Crystal record: KRb5Ag2Br4 (C2/m)

KRb5Ag2Br4 was built from Rb3AuBr2 (Immm) by replacing 16.7% of the Rb by K in an ordered pattern, then replacing Au by Ag.

The geometry is from HSE06 (our DFT code, 420 eV cutoff) under symmetry constraints. Values from r2SCAN (our DFT code) and r2SCAN+SOC (our DFT code) follow a separate relaxation.

Computing times, on virtual CPUs of a shared Intel Xeon server
Method | k-points | One run
HSE06 (our DFT code) | 2×2×2 | 2.3 min on 1 CPU
r2SCAN (our DFT code) | 4×3×4 | 3.3 min on 1 CPU
r2SCAN+SOC (our DFT code) | 4×3×4 | 2.9 min on 4 CPUs
mTASK (VASP) | 4×3×4 | not given
DD-PBE0+SOC (our DFT code) | 2×2×2 | 6.9 min on 4 CPUs
One run is the wall time to compute the 12-atom cell from scratch, at fixed geometry with those k-points, plus any analysis of its bands, orbitals and charges, which differs between methods. One run of DD-PBE0+SOC (our DFT code) leaves out the run for its permittivity. Semilocal runs correct the energies, forces and stresses of HSE06 (our DFT code) for a coarse k-mesh, and a single run's time leaves them out.

The formation energy's elemental references include the Br2 molecule. The HSE06 k-mesh is coarse, which can put its gap about 0.05 eV off.

The crystal is monoclinic (C2/m). Its primitive cell in extended XYZ format, in Å:
12
Lattice="4.9635 7.0718 0 4.9623 -7.071 0 -2.4817 -3.5359 -7.5537" pbc="T T T"
Br 4.999 -3.528 -5.104
Br -0.036 -3.543 -5.104
Br 7.48 0.008 -2.45
Br 2.445 -0.007 -2.45
K 0 0 0
Rb 4.963 0 0
Rb 2.481 -3.535 -2.695
Rb 2.482 3.536 -2.672
Rb 0 0 -4.882
Rb 4.963 0 -4.859
Ag 4.95 -3.596 0
Ag 4.976 3.597 0

Property | HSE06 | r2SCAN | r2SCAN+SOC
Band gap (eV) | 2.31 | 2.24 | 2.24
Formation energy (eV/atom) | −1.214 | −1.305 | −1.302
Volume per atom (Å³) | 44.18 | 42.41 | 42.41
Bulk modulus (GPa) | 10 | 12 | n/a
Harmonic-mean electron mass (m_e) | 0.624 | 0.688 | 0.690
Shear modulus (GPa) | 5 | 6 | n/a

In HSE06 the gap is direct. mTASK in the program VASP disagrees on the band gap, giving 4.13 eV. The hybrid DD-PBE0+SOC in our DFT code disagrees on the band gap, giving 3.30 eV.

At 0 K, PBEsol in our DFT code finds no imaginary vibration at the zone centre.